Crystal record: La2MnZn4Pb (Cmcm)

The starting structure is that of La2Zn5Pb (Cmcm), with the Zn on one of its sites replaced by Mn.

VASP relaxed the atoms and the lattice in PBE, with PBE PAW potentials (Mn_pv, Zn, La, Pb_d), a 520 eV cutoff, Gaussian smearing of 0.1 eV and 6×6×3 k-points along the computed cell's own vectors. The spins are collinear and spin–orbit coupling is left out, so no moment has an orbital part. An atom's moment is the part within a sphere round it, so the atoms' moments needn't add up to the cell's. In a test, such moments on V to Ni lay typically 0.2 to 0.4 μB from measured ordered moments. In a test, a search of spin orders like the one below ended with antiparallel spins for three in four known antiferromagnets, and with parallel ones for seven in eight ferromagnets.

Computing times, on virtual CPUs of a shared Intel Xeon server
Method | k-points | Work | Runs | Total CPU time
PBE (VASP) | 6×6×3 | 1 cell of 16 atoms, relaxed | 5 | 9.1 h
A total includes any relaxation, mostly from another method's geometry, and further runs for band edges, spin states, other properties or references, whose cells and meshes can differ.

The PBE formation energy is against the pure elements, each relaxed by the same method, and has no fitted corrections. In a test on known compounds, such values lay typically 0.05 eV per atom from measured enthalpies, and over 0.18 in one case of ten. It doesn't show whether the crystal is stable against other compounds.

The crystal is orthorhombic (Cmcm). Its 16-atom cell in POSCAR format:
La2MnZn4Pb
1.0
2.2784 -8.4798 0
2.2784 8.4798 0
0 0 9.3094
Mn Zn La Pb
2 8 4 2
Direct
0.3923 0.6077 0.25
0.6077 0.3923 0.75
0.82 0.18 0.3866
0.18 0.82 0.6134
0.82 0.18 0.1134
0.18 0.82 0.8866
0.6616 0.3384 0.4873
0.3384 0.6616 0.5127
0.6616 0.3384 0.0127
0.3384 0.6616 0.9873
0.2071 0.7929 0.25
0.7929 0.2071 0.75
0 0 0.5
0 0 0
0.5558 0.4442 0.25
0.4442 0.5558 0.75

Spin moments in μB, in the same order of atoms:
PBE: 3.73 −3.73 −0.02 0.02 −0.02 0.02 0.00 0.00 0.00 0.00 −0.01 0.01 0.00 0.00 −0.02 0.02

Property | Method and value
Net spin moment of the 16-atom cell | PBE gives 0.00 μB
Formation energy | PBE gives −0.289 eV/atom
Volume | PBE gives 22.48 Å³ per atom

In PBE the state given has antiparallel spins that cancel, and no gap or one of under 0.1 eV. Its spins started with sizes of 4 μB on Mn. The crystal was first relaxed from a start with parallel spins, and one other pattern of signs was then tried at that geometry. That lay 55 meV per atom of Mn below the first state, so it was relaxed in its turn and is the one given. The first had parallel spins, with a net moment of 7.82 μB for this cell. An order that wasn't tried may lie lower. The relaxation kept the symmetry of the atoms and their starting spins. Any distortions of under 0.02 Å were then averaged out.